Relaxed structures: Pt3Ni5Si4

In Pt3Ni5Si4, every Ni atom was replaced by Pd or Ir. Each began in the structure of Pt3Ni5Si4, and the atoms and the lattice relaxed within its symmetry.

Pt3Ir5Si4 (P3m1), held on the lattice of Pt3Ni5Si4, relaxed in PBEsol (VASP):
{"group": "P3m1", "cell": {"a": 3.905, "c": 11.164}, "sites": [["Ir", "1a", 0, 0, 0.0131], ["Ir", "1a", 0, 0, 0.5065], ["Ir", "1b", "1/3", "2/3", 0.6354], ["Ir", "1c", "2/3", "1/3", 0.3796], ["Ir", "1c", "2/3", "1/3", 0.8827], ["Pt", "1a", 0, 0, 0.2608], ["Pt", "1a", 0, 0, 0.7575], ["Pt", "1b", "1/3", "2/3", 0.1436], ["Si", "1b", "1/3", "2/3", 0.3774], ["Si", "1b", "1/3", "2/3", 0.8543], ["Si", "1c", "2/3", "1/3", 0.093], ["Si", "1c", "2/3", "1/3", 0.5961]]}
